Computed properties of Lu2ZrN2 (R-3m)

Lu2ZrN2 was modelled from Sc2ZrN2 (R-3m) by replacing Sc by Lu.

Method
The geometry is from r2SCAN+D3(BJ) (our DFT code, 500 eV cutoff) under symmetry constraints. Values from the hybrid HSE06+D3(BJ) (our DFT code) and rVV10 (our DFT code) follow a separate relaxation.

Computing times, on virtual CPUs of a shared AMD EPYC server
Method | k-points | One run
r2SCAN+D3(BJ) (our DFT code) | 13×13×13 | 95 s on 1 CPU
rVV10 (our DFT code) | 13×13×13 | 68 s on 1 CPU
r2SCAN+rVV10 (VASP) | 13×13×13 | not given
HSE06+D3(BJ) (our DFT code) | 12×12×12 | 40 s on 16 CPUs
One run is the wall time to compute the 5-atom cell from scratch, at fixed geometry with those k-points, plus any analysis of its bands, orbitals and charges, which differs between methods.

HSE06+D3(BJ) (our DFT code): In tests on layered crystals, this functional made a layer's own lattice about 1% too small, and put the layers about 3% too close. HSE06+D3(BJ) tends to make a metal's bands too wide and its moments too large, so a GGA is often nearer to measurement. The density of states is a broadened average over interpolated bands, and can be 20% or more from the value at the Fermi level itself.

Properties
Property | r2SCAN+D3(BJ) | HSE06+D3(BJ) | rVV10
Formation energy (eV/atom) | −1.634 | −1.594 | −1.432
Volume per atom (Å³) | 15.60 | 15.26 | 16.14
Bulk modulus (GPa) | n/a | n/a | 128
Density of states at E_F (states/eV per atom) | 0.44 | 0.38 | 0.49
Shear modulus (GPa) | n/a | n/a | 40
Highest phonon at Γ (cm⁻¹) | 488 | n/a | 454

It has no band gap in r2SCAN+D3(BJ). It has none in HSE06+D3(BJ) either.

Stability
At 0 K, r2SCAN+D3(BJ) finds no imaginary vibration at the zone centre.

Structure
data_Lu2ZrN2
_symmetry_space_group_name_H-M 'R-3m'
_symmetry_Int_Tables_number 166
_cell_length_a 3.315
_cell_length_b 3.315
_cell_length_c 24.58
_cell_angle_alpha 90
_cell_angle_beta 90
_cell_angle_gamma 120
loop_
_atom_site_label
_atom_site_fract_x
_atom_site_fract_y
_atom_site_fract_z
N1 0 0 0.3866
Lu1 0 0 0.2281
Zr1 0 0 0